Relaxed structures: LaRhPdSbAs

One point defect at a time was put into LaRhPdSbAs: Rh vacancy; C interstitial. The perfect cell has 30 atoms. Its lattice was held, and the atoms relaxed.

A neutral Rh vacancy in LaRhPdSbAs (P4/nmm), 30-atom cell, relaxed in r2SCAN:
{"group": "Cmm2", "cell": {"a": 6.397, "b": 19.19, "c": 10.125}, "sites": [["As", "4c", 0.25, 0.25, 0.4995], ["As", "8f", 0.243, 0.4155, 0.5042], ["La", "2a", 0, 0, 0.2706], ["La", "2b", 0, 0.5, 0.7295], ["La", "4e", 0, 0.1658, 0.7324], ["La", "4e", 0, 0.3327, 0.2656], ["Pd", "4c", 0.25, 0.25, 0.0029], ["Pd", "8f", 0.2494, 0.0821, 0.9978], ["Rh", "2b", 0, 0.5, 0.3985], ["Rh", "4e", 0, 0.1657, 0.4026], ["Rh", "4e", 0, 0.3312, 0.5994], ["Sb", "2a", 0, 0, 0.8457], ["Sb", "2b", 0, 0.5, 0.1416], ["Sb", "4e", 0, 0.1655, 0.1432], ["Sb", "4e", 0, 0.3314, 0.8574]]}

A neutral Rh vacancy in LaRhPdSbAs (P4/nmm), 30-atom cell, relaxed in PBEsol:
{"group": "Cmm2", "cell": {"a": 6.321, "b": 18.963, "c": 10.074}, "sites": [["As", "4c", 0.25, 0.25, 0.4992], ["As", "8f", 0.246, 0.4166, 0.5061], ["La", "2a", 0, 0, 0.2688], ["La", "2b", 0, 0.5, 0.7309], ["La", "4e", 0, 0.1668, 0.7334], ["La", "4e", 0, 0.3329, 0.2663], ["Pd", "4c", 0.25, 0.25, 0.0035], ["Pd", "8f", 0.2463, 0.0813, 0.9962], ["Rh", "2b", 0, 0.5, 0.3975], ["Rh", "4e", 0, 0.165, 0.4014], ["Rh", "4e", 0, 0.3316, 0.6015], ["Sb", "2a", 0, 0, 0.8384], ["Sb", "2b", 0, 0.5, 0.1411], ["Sb", "4e", 0, 0.1654, 0.1433], ["Sb", "4e", 0, 0.332, 0.8584]]}

A neutral C interstitial in LaRhPdSbAs (P4/nmm), 30-atom cell, relaxed in r2SCAN:
31
Lattice="4.523 4.523 0 -4.523 9.0461 0 0 0 10.1253" pbc="T T T"
Sb -0.054 2.289 1.33
Sb 0.054 11.28 1.33
Sb 0 6.785 1.435
La 2.276 4.542 2.638
La -2.276 9.027 2.638
La -2.262 4.523 2.666
C 2.262 2.262 3.488
Rh 0.037 2.281 3.953
Rh 0 6.785 4.037
Rh -0.037 11.288 3.953
As 0 0 4.996
As 0.025 4.524 5.031
As -2.3 6.768 4.995
As 2.3 6.801 4.995
As -0.025 9.045 5.031
As 2.262 2.262 5.344
Rh -2.262 4.523 5.995
Rh 2.283 4.595 6.078
Rh -2.283 8.974 6.078
La 0 6.785 7.35
La -0.045 2.262 7.424
La 0.045 11.307 7.424
Sb -2.262 4.523 8.602
Sb 2.252 4.53 8.665
Sb -2.252 9.039 8.665
Pd 0 0 10.081
Pd 2.262 2.262 10.066
Pd -0.018 4.558 10.071
Pd -2.205 6.758 10.054
Pd 2.205 6.811 10.054
Pd 0.018 9.011 10.071

A neutral C interstitial in LaRhPdSbAs (P4/nmm), 30-atom cell, relaxed in PBEsol:
31
Lattice="4.4696 4.4696 0 -4.4696 8.9392 0 0 0 10.0738" pbc="T T T"
Sb -0.038 2.267 1.326
Sb 0.038 11.142 1.326
Sb 0 6.704 1.424
La -2.235 4.47 2.65
La 2.256 4.515 2.619
La -2.256 8.894 2.619
C 2.235 2.235 3.459
Rh 0.064 2.257 3.913
Rh -0.064 11.152 3.913
Rh 0 6.704 3.997
As 0 0 4.967
As 0.027 4.472 5.005
As -2.281 6.685 4.96
As 2.281 6.724 4.96
As -0.027 8.937 5.005
As 2.235 2.235 5.336
Rh -2.235 4.47 5.984
Rh 2.258 4.547 6.064
Rh -2.258 8.862 6.064
La 0 6.704 7.318
La -0.043 2.238 7.389
La 0.043 11.171 7.389
Sb -2.235 4.47 8.559
Sb 2.226 4.478 8.624
Sb -2.226 8.931 8.624
Pd 0 0 10.035
Pd 2.235 2.235 10.015
Pd -0.018 4.508 10.018
Pd -2.186 6.678 10.009
Pd 2.186 6.731 10.009
Pd 0.018 8.901 10.018
